Relaxed structures: ZnGeCSe

Biaxial strain was applied to ZnGeCSe in the (100) plane. Positive strain is tensile. Indices refer to the conventional cell of the ordered crystal (I212121). The atoms and the rest of the lattice relaxed, so that the only stress is the imposed one.

ZnGeCSe (I212121), +1.5% biaxial strain in the (100) plane, relaxed in PBEsol (GPAW):
{"group": "I2_12_12_1", "cell": {"a": 4.834, "b": 5.179, "c": 10.761}, "sites": [["C", "4b", 0.25, 0.4755, 0.5], ["Ge", "4c", 0, 0.25, 0.4051], ["Se", "4a", 0.2399, 0, 0.75], ["Zn", "4c", 0, 0.25, 0.9217]]}

ZnGeCSe (I212121), +3% biaxial strain in the (100) plane, relaxed in PBEsol (GPAW):
{"group": "I2_12_12_1", "cell": {"a": 4.747, "b": 5.256, "c": 10.92}, "sites": [["C", "4b", 0.25, 0.4748, 0.5], ["Ge", "4c", 0, 0.25, 0.4045], ["Se", "4a", 0.2376, 0, 0.75], ["Zn", "4c", 0, 0.25, 0.9224]]}

ZnGeCSe (I212121), +4.5% biaxial strain in the (100) plane, relaxed in PBEsol (GPAW):
{"group": "I2_12_12_1", "cell": {"a": 4.657, "b": 5.332, "c": 11.079}, "sites": [["C", "4b", 0.25, 0.4742, 0.5], ["Ge", "4c", 0, 0.25, 0.4041], ["Se", "4a", 0.2352, 0, 0.75], ["Zn", "4c", 0, 0.25, 0.923]]}

ZnGeCSe (I212121), +4.5% biaxial strain in the (100) plane, other dimensions held, relaxed in PBEsol (GPAW):
{"group": "I2_12_12_1", "cell": {"a": 4.917, "b": 5.332, "c": 11.079}, "sites": [["C", "4b", 0.25, 0.4747, 0.5], ["Ge", "4c", 0, 0.25, 0.406], ["Se", "4a", 0.2436, 0, 0.75], ["Zn", "4c", 0, 0.25, 0.9215]]}
